Relaxed structures: HfZrTi2O8

In HfZrTi2O8, one O atom in 16 (site 2 of 4) was replaced by N or Cl. All runs used one cell of 24 atoms, in which the atoms and the lattice relaxed.

HfZrTi2O8 (Cmm2), relaxed in LDA (VASP):
{"group": "Cmm2", "cell": {"a": 6.605, "b": 6.619, "c": 6.137}, "sites": [["Hf", "2a", 0, 0, 0.2544], ["O", "4d", 0.1915, 0.5, 0.2646], ["O", "4d", 0.2001, 0.5, 0.7347], ["O", "4e", 0, 0.1891, 0.9882], ["O", "4e", 0, 0.1993, 0.5126], ["Ti", "2a", 0, 0, 0.7435], ["Ti", "2b", 0, 0.5, 0.5055], ["Zr", "2b", 0, 0.5, 0.9963]]}

N substituting for O (site 2 of 4) in HfZrTi2O8 (Cmm2), 1 in 16, spin-polarized, relaxed in LDA (VASP):
24
Lattice="0 6.6031 0 -6.6605 0 0.0094 3.3217 -3.3015 6.1482" pbc="T T T"
Hf 0.055 0 1.581
O -3.357 1.261 1.641
O 0.02 2.031 1.615
Hf -3.352 3.302 1.579
O 0.02 4.572 1.615
O -3.357 5.342 1.641
Ti -3.27 0 3.104
O -4.663 3.302 3.136
O -1.965 3.302 3.091
Ti -0.079 3.302 3.103
O -1.331 0 3.155
O 1.341 0 3.202
O -0.013 -1.979 4.52
O -3.323 -1.331 4.529
O -3.323 1.331 4.529
O -0.013 1.979 4.52
Ti 0.038 0 4.593
Ti -3.421 3.302 4.603
Zr -3.324 0 6.135
O -1.265 0 6.077
O 1.26 0 6.086
O -2.093 3.302 6.081
Zr -0.06 3.302 6.129
N 2.045 3.302 6.073

Cl substituting for O (site 2 of 4) in HfZrTi2O8 (Cmm2), 1 in 16, spin-polarized, relaxed in LDA (VASP):
24
Lattice="0 6.5525 0 -6.8875 0 0.0011 3.4428 -3.2762 6.2153" pbc="T T T"
Hf -3.488 3.276 1.499
O -3.613 1.243 1.625
O 0.117 2.025 1.642
O 0.117 4.527 1.642
O -3.613 5.31 1.625
Hf 0.23 0 1.835
O -2.063 3.276 3.017
Ti -3.278 0 3.134
O -1.337 0 3.107
Ti 0.179 3.276 3.145
O -4.759 3.276 3.205
O 1.416 0 3.386
Ti -3.255 3.276 4.389
O -0.092 -1.981 4.575
O -3.343 -1.299 4.552
O -3.343 1.299 4.552
O -0.092 1.981 4.575
Ti -0.003 0 4.707
O -1.331 0 6.136
O -2.347 3.276 6.149
O 1.32 0 6.188
Zr 3.413 0 6.19
Zr -0.401 3.276 6.174
Cl 2.001 3.276 6.192
